Monoclinic Sn2MoWO10 from first principles

This crystal was derived from TiWO5 (Pmc21; itself made from Ta2O5 by substitution) by replacing Ti by Sn, then replacing 50% of the W by Mo in an ordered pattern.

We optimised the atoms and lattice with plane-wave r2SCAN in our DFT code, keeping the symmetry. We then ran the hybrid B3LYP (our DFT code) on the result. For comparison we relaxed it with PBEsol (our DFT code).

Computing times, on virtual CPUs of a shared Intel Xeon (Granite Rapids) server
Method | k-points | One run
r2SCAN (our DFT code) | 8×2×5 | 1.9 min on 2 CPUs
r2SCAN (VASP) | 8×2×5 | not given
PBEsol (our DFT code) | 8×2×5 | 2 min on 1 CPU
r2SCAN+SOC (our DFT code) | 8×2×5 | 1.7 min on 12 CPUs
B3LYP (our DFT code) | 5×1×3 | 2.5 min on 1 CPU
One run is the wall time to compute the 14-atom cell from scratch, at fixed geometry with those k-points, plus any analysis of its bands, orbitals and charges, which differs between methods.

A machine-learned potential finds that this structure, once disturbed, distorts and gains at least 55 meV per atom. Spin-orbit coupling is left out of the properties listed below, though the crystal holds W.

The crystal is monoclinic (Pm). Its primitive cell in fractional coordinates:
a, b, c = 3.421, 11.933, 5.444 Å; α, β, γ = 90.64°, 90°, 90°
O 0 0.1529 0.8402
O 0 0.3552 0.191
O 0 0.8453 0.3497
O 0 0.6472 0.6912
O 0.5 0.9358 0.8832
O 0.5 0.4892 0.9637
O 0.5 0.0587 0.3829
O 0.5 0.5147 0.4643
O 0.5 0.2969 0.5601
O 0.5 0.7092 0.0629
Sn 0.5 0.086 0.7367
Sn 0.5 0.9062 0.2355
Mo 0.5 0.3848 0.3202
W 0.5 0.6178 0.8184

At 0 K, PBEsol finds no imaginary vibration at the zone centre.

Property | r2SCAN | B3LYP | PBEsol
Band gap (eV) | 1.61 | 2.97 | 1.19
Formation energy (eV/atom) | −1.760 | n/a | −1.660
Volume per atom (Å³) | 15.87 | n/a | 16.09
Mean static permittivity | n/a | n/a | 9.0
Bulk modulus (GPa) | n/a | n/a | 21

In r2SCAN the gap is indirect; the valence edge is mainly O p; the conduction edge is mainly Mo d and O p. In VASP, r2SCAN gives a band gap of 1.48 eV.